Relaxed structures: Ga2PAs

One point defect at a time was put into strained Ga2PAs: P-on-Ga antisite; As vacancy; H interstitial. The perfect cell has 32 atoms. Its lattice was held, and the atoms relaxed.

Ga2PAs (P-4m2), under +1% of biaxial strain in the (001) plane, relaxed in PBE (VASP):
{"group": "P-4m2", "cell": {"a": 4.017, "c": 5.581}, "sites": [["As", "1c", 0.5, 0.5, 0.5], ["Ga", "2g", 0, 0.5, 0.7592], ["P", "1a", 0, 0, 0]]}

A neutral P-on-Ga antisite in Ga2PAs (P-4m2), under +1% of biaxial strain in the (001) plane, 32-atom cell, relaxed in PBE (VASP):
{"group": "Fmm2", "cell": {"a": 16.066, "b": 16.066, "c": 11.161}, "sites": [["As", "8c", 0, 0.123, 0.6238], ["As", "8c", 0, 0.1253, 0.1278], ["As", "16e", 0.2495, 0.1251, 0.1246], ["Ga", "4a", 0, 0, 0.9971], ["Ga", "8b", 0.25, 0.25, 0.495], ["Ga", "8c", 0, 0.2497, 0.9944], ["Ga", "8d", 0.2452, 0, 0.9958], ["Ga", "16e", 0.1257, 0.1237, 0.7542], ["Ga", "16e", 0.1261, 0.1249, 0.2564], ["P", "4a", 0, 0, 0.4893], ["P", "8d", 0.1224, 0, 0.8754], ["P", "8d", 0.1335, 0, 0.3755], ["P", "16e", 0.1249, 0.2492, 0.8745]]}

A neutral As vacancy in Ga2PAs (P-4m2), under +1% of biaxial strain in the (001) plane, 32-atom cell, relaxed in PBE (VASP):
{"group": "I-42m", "cell": {"a": 11.36, "c": 11.161}, "sites": [["As", "2a", 0, 0, 0], ["As", "4c", 0, 0.5, 0], ["As", "8i", 0.2384, 0.2384, 0.4977], ["Ga", "8i", 0.1049, 0.1049, 0.3683], ["Ga", "8i", 0.1302, 0.1302, 0.8744], ["Ga", "16j", 0.125, 0.372, 0.6297], ["P", "16j", 0.0018, 0.249, 0.7528]]}

A neutral H interstitial in Ga2PAs (P-4m2), under +1% of biaxial strain in the (001) plane, 32-atom cell, relaxed in PBE (VASP):
33
Lattice="-8.0331 0 5.5805 0 -8.0331 5.5805 0 8.0331 5.5805" pbc="T T T"
Ga -6.042 -0.014 4.223
Ga -1.991 -0.014 4.223
Ga -2.024 3.989 4.224
P -4.017 0.086 5.537
P -0.006 -0.016 5.573
P -0.012 3.99 5.563
H -4.017 -3.225 6.225
Ga -0.003 -6.052 6.897
Ga -4.017 2.045 6.906
Ga -0.016 6.009 6.896
Ga -4.017 -1.629 7.141
As -2.007 -6.048 8.346
As -6.039 1.956 8.326
As -1.994 1.956 8.326
As -6.075 -2.013 8.39
As -1.958 -2.013 8.39
As -6.019 6.002 8.362
As -2.014 6.002 8.362
Ga -6.097 3.954 9.737
Ga -1.936 3.954 9.737
Ga -6.009 -4.044 9.804
Ga -6.044 -0.014 9.826
Ga -1.989 -0.014 9.826
P -4.017 3.618 10.9
P -8.021 -4.043 11.144
P -4.017 -4.017 11.142
P -4.017 -0.085 11.131
P -8.027 8.017 11.154
Ga -8.017 -2.024 12.477
Ga -4.017 -2.048 12.491
Ga -4.017 1.852 12.5
Ga -8.03 1.981 12.478
As -6.026 1.985 13.926
